Relaxed structures: Cd3Zn2S2Se3

Films of Cd3Zn2S2Se3 with (11-20) faces were cut to different thicknesses. Each has the bulk's composition, and bare surfaces. Indices refer to the conventional cell of the ordered crystal (R3m). The in-plane lattice was held at the bulk's, and all atoms relaxed.

Cd3Zn2S2Se3 (R3m), relaxed in PBEsol:
{"group": "R3m", "cell": {"a": 4.083, "c": 50.637}, "sites": [["Cd", "3a", 0, 0, 0.0026], ["Cd", "3a", 0, 0, 0.2002], ["Cd", "3a", 0, 0, 0.7942], ["S", "3a", 0, 0, 0.3532], ["S", "3a", 0, 0, 0.7446], ["Se", "3a", 0, 0, 0.1487], ["Se", "3a", 0, 0, 0.5544], ["Se", "3a", 0, 0, 0.9507], ["Zn", "3a", 0, 0, 0.3989], ["Zn", "3a", 0, 0, 0.6024]]}

The (11-20) surface of Cd3Zn2S2Se3 (R3m), 4.1 Å film, relaxed in HSE06:
20
Lattice="17.2081 -0.006 0 -0.9901 7.0895 0 0 0 15.0416" pbc="T T F"
Se 8.928 2.788 6.129
Se 4.822 6.783 6.152
S 15.94 1.106 6.375
Se 1.982 3.989 6.386
S 12.142 5.606 6.644
Cd 6.665 1.953 7.105
Zn 2.717 6.167 7.14
Zn 13.884 0.602 7.209
Cd -0.374 3.265 7.19
Cd 9.835 4.933 7.269
Cd 10.33 1.389 7.773
Zn 13.389 4.147 7.832
Zn 3.212 2.622 7.902
Cd 6.17 5.497 7.936
Cd -0.869 6.809 7.851
S 12.637 2.062 8.397
Se 2.477 0.444 8.656
S 15.445 4.65 8.667
Se 5.317 3.239 8.89
Se 8.433 6.333 8.913

The (11-20) surface of Cd3Zn2S2Se3 (R3m), 4.1 Å film, relaxed in PBEsol:
20
Lattice="17.0428 0 0 -0.9782 7.0038 0 0 0 15.0416" pbc="T T F"
Se 8.836 2.765 6.12
Se 4.769 6.704 6.139
S 15.78 1.097 6.358
Se 1.967 3.941 6.379
S 12.035 5.539 6.633
Cd 6.602 1.929 7.128
Zn 13.755 0.598 7.217
Cd -0.369 3.224 7.21
Zn 2.696 6.093 7.154
Cd 9.745 4.881 7.288
Cd 10.234 1.379 7.754
Zn 13.266 4.1 7.824
Cd -0.858 6.726 7.831
Zn 3.185 2.591 7.888
Cd 6.113 5.431 7.913
S 12.524 2.037 8.408
Se 2.456 0.439 8.662
S 15.291 4.599 8.684
Se 5.258 3.202 8.903
Se 8.347 6.267 8.922

The (11-20) surface of Cd3Zn2S2Se3 (R3m), 4.1 Å film, relaxed in r2SCAN:
20
Lattice="17.1861 0.0021 0 -0.9855 7.0566 0 0 0 15.0416" pbc="T T F"
Se 8.903 2.795 6.12
Se 4.807 6.749 6.138
S 15.91 1.106 6.36
Se 1.987 3.972 6.399
S 12.136 5.591 6.658
Cd 6.656 1.938 7.12
Zn 2.725 6.139 7.144
Zn 13.875 0.608 7.212
Cd -0.368 3.241 7.21
Cd 9.828 4.919 7.292
Cd 10.321 1.39 7.75
Zn 13.383 4.136 7.829
Cd -0.86 6.77 7.832
Zn 3.217 2.611 7.898
Cd 6.164 5.466 7.922
S 12.629 2.063 8.383
Se 2.48 0.444 8.643
S 15.417 4.634 8.681
Se 5.3 3.221 8.903
Se 8.411 6.323 8.922

The (11-20) surface of Cd3Zn2S2Se3 (R3m), 6.1 Å film, relaxed in HSE06:
30
Lattice="17.2081 -0.006 0 -0.9901 7.0895 0 0 0 17.0832" pbc="T T F"
Se 9.216 2.479 6.175
Se 4.887 6.663 6.191
S 15.983 1.049 6.391
Se 2.043 3.915 6.409
S 12.309 5.491 6.586
Cd 6.746 1.95 6.717
Cd -0.439 3.347 6.829
Cd 9.931 4.869 6.788
Zn 2.657 6.187 6.912
Zn 13.854 0.58 7.018
Cd 16.979 0.074 8.542
Se 2.437 0.458 8.542
Cd 10.147 1.645 8.542
S 12.729 1.97 8.542
Zn 2.875 2.962 8.542
Se 5.362 3.219 8.542
Zn 13.13 4.431 8.542
S 15.483 4.667 8.542
Cd 5.82 5.828 8.542
Se 8.484 6.167 8.542
Zn 13.854 0.58 10.065
Zn 2.657 6.187 10.171
Cd -0.439 3.347 10.254
Cd 9.931 4.869 10.296
Cd 6.746 1.95 10.366
S 12.309 5.491 10.497
S 15.983 1.049 10.693
Se 2.043 3.915 10.674
Se 9.216 2.479 10.909
Se 4.887 6.663 10.892

The (11-20) surface of Cd3Zn2S2Se3 (R3m), 6.1 Å film, relaxed in PBEsol:
30
Lattice="17.0428 0 0 -0.9782 7.0038 0 0 0 17.0832" pbc="T T F"
Se 9.142 2.442 6.175
Se 4.831 6.577 6.191
S 15.826 1.029 6.386
Se 2.041 3.865 6.416
S 12.206 5.426 6.596
Cd 6.701 1.916 6.77
Cd 9.847 4.805 6.85
Cd -0.415 3.29 6.882
Zn 2.636 6.112 6.964
Zn 13.73 0.573 7.07
Cd 16.793 0.094 8.542
Se 2.394 0.472 8.542
Cd 10.043 1.656 8.542
S 12.603 1.97 8.542
Zn 2.837 2.942 8.542
Se 5.296 3.192 8.542
Zn 12.995 4.385 8.542
S 15.321 4.623 8.542
Cd 5.73 5.785 8.542
Se 8.375 6.116 8.542
Zn 13.73 0.573 10.013
Zn 2.636 6.112 10.119
Cd -0.415 3.29 10.201
Cd 9.847 4.805 10.233
Cd 6.701 1.916 10.313
S 12.206 5.426 10.487
S 15.826 1.029 10.697
Se 2.041 3.865 10.667
Se 9.142 2.442 10.908
Se 4.831 6.577 10.892

The (11-20) surface of Cd3Zn2S2Se3 (R3m), 6.1 Å film, relaxed in r2SCAN:
30
Lattice="17.1861 0.0021 0 -0.9855 7.0566 0 0 0 17.0832" pbc="T T F"
Se 9.213 2.467 6.167
Se 4.865 6.633 6.183
S 15.953 1.045 6.383
Se 2.052 3.898 6.419
S 12.305 5.475 6.596
Cd 6.75 1.939 6.736
Cd 9.927 4.85 6.814
Cd -0.426 3.324 6.851
Zn 2.661 6.154 6.939
Zn 13.847 0.58 7.047
Cd 16.95 0.091 8.542
Se 2.432 0.461 8.542
Cd 10.135 1.656 8.542
S 12.72 1.976 8.542
Zn 2.872 2.951 8.542
Se 5.345 3.207 8.542
Zn 13.114 4.418 8.542
S 15.45 4.656 8.542
Cd 5.787 5.819 8.542
Se 8.452 6.151 8.542
Zn 13.847 0.58 10.036
Zn 2.661 6.154 10.144
Cd -0.426 3.324 10.233
Cd 6.75 1.939 10.347
Cd 9.927 4.85 10.269
S 12.305 5.475 10.487
S 15.953 1.045 10.701
Se 2.052 3.898 10.664
Se 9.213 2.467 10.916
Se 4.865 6.633 10.9

The (11-20) surface of Cd3Zn2S2Se3 (R3m), 8.2 Å film, relaxed in HSE06:
40
Lattice="17.2081 -0.006 0 -0.9901 7.0895 0 0 0 19.1248" pbc="T T F"
Se 9.189 2.515 6.036
Se 4.867 6.676 6.076
S 15.964 1.06 6.346
Se 2.015 3.916 6.398
S 12.333 5.483 6.663
Cd 6.773 1.912 6.762
Cd 9.966 4.813 6.9
Cd -0.429 3.304 6.983
Zn 2.706 6.154 6.981
Zn 13.899 0.562 7.153
Cd 17.069 -0.004 8.333
Cd 10.217 1.582 8.272
Cd 5.938 5.751 8.282
Zn 2.93 2.883 8.408
Zn 13.165 4.364 8.518
Se 2.489 0.409 8.593
S 12.745 1.944 8.605
Se 5.385 3.186 8.558
Se 8.553 6.145 8.614
S 15.506 4.633 8.661
S 16.001 1.088 10.464
Se 9.048 2.6 10.511
Se 1.994 3.953 10.532
S 12.25 5.489 10.52
Zn 13.66 0.819 10.607
Se 4.89 6.731 10.567
Zn 2.435 6.428 10.717
Cd 6.433 2.206 10.843
Cd 16.574 3.541 10.792
Cd 9.722 5.126 10.853
Zn 13.403 4.106 11.971
Zn 3.201 2.609 12.143
Cd -0.924 6.849 12.141
Cd 10.461 1.269 12.225
Cd 6.278 5.457 12.363
S 12.828 1.938 12.462
Se 2.51 0.372 12.727
S 15.468 4.605 12.779
Se 5.362 3.131 13.049
Se 8.694 6.06 13.089

The (11-20) surface of Cd3Zn2S2Se3 (R3m), 8.2 Å film, relaxed in PBEsol:
40
Lattice="17.0428 0 0 -0.9782 7.0038 0 0 0 19.1248" pbc="T T F"
Se 9.103 2.489 6.043
Se 4.813 6.596 6.078
S 15.804 1.047 6.352
Se 2.005 3.864 6.419
S 12.231 5.415 6.691
Cd 6.727 1.876 6.832
Cd 9.885 4.741 6.986
Zn 2.694 6.074 7.034
Cd -0.409 3.246 7.056
Zn 13.778 0.552 7.211
Cd 16.9 0.009 8.336
Cd 10.121 1.58 8.268
Cd 5.868 5.698 8.278
Zn 2.893 2.857 8.426
Zn 13.033 4.316 8.544
Se 2.462 0.412 8.609
S 12.623 1.934 8.621
Se 5.322 3.156 8.582
Se 8.457 6.087 8.647
S 15.347 4.587 8.686
S 15.836 1.085 10.438
Se 8.946 2.585 10.478
Se 1.972 3.914 10.516
S 12.134 5.436 10.504
Se 4.833 6.658 10.543
Zn 13.522 0.814 10.581
Zn 2.404 6.359 10.699
Cd 6.357 2.197 10.847
Cd 16.411 3.511 10.788
Cd 9.631 5.082 10.857
Zn 13.289 4.054 11.914
Cd 10.374 1.239 12.139
Zn 3.183 2.572 12.091
Cd -0.898 6.748 12.069
Cd 6.237 5.378 12.293
S 12.72 1.913 12.434
Se 2.494 0.362 12.706
S 15.315 4.549 12.773
Se 5.302 3.094 13.047
Se 8.614 5.991 13.082

The (11-20) surface of Cd3Zn2S2Se3 (R3m), 8.2 Å film, relaxed in r2SCAN:
40
Lattice="17.1861 0.0021 0 -0.9855 7.0566 0 0 0 19.1248" pbc="T T F"
Se 9.178 2.51 6.026
Se 4.847 6.647 6.067
S 15.93 1.06 6.335
Se 2.019 3.899 6.419
S 12.331 5.465 6.687
Cd 6.776 1.898 6.79
Cd 9.966 4.786 6.943
Cd -0.42 3.278 7.021
Zn 2.716 6.121 7.006
Zn 13.894 0.561 7.181
Cd 17.049 0.006 8.321
Cd 10.21 1.588 8.262
Cd 5.92 5.737 8.275
Zn 2.924 2.873 8.422
Zn 13.151 4.352 8.536
Se 2.488 0.41 8.593
S 12.737 1.947 8.605
Se 5.366 3.174 8.566
Se 8.533 6.128 8.631
S 15.477 4.62 8.681
S 15.97 1.092 10.444
Se 9.025 2.6 10.494
Se 1.996 3.938 10.532
S 12.244 5.475 10.519
Zn 13.644 0.824 10.589
Se 4.873 6.703 10.558
Zn 2.431 6.401 10.703
Cd 6.413 2.208 10.85
Cd 16.556 3.535 10.804
Cd 9.717 5.117 10.863
Zn 13.401 4.09 11.944
Zn 3.209 2.592 12.119
Cd -0.912 6.806 12.103
Cd 10.459 1.258 12.182
Cd 6.283 5.426 12.335
S 12.824 1.936 12.437
Se 2.512 0.371 12.705
S 15.437 4.589 12.79
Se 5.34 3.119 13.058
Se 8.685 6.038 13.099
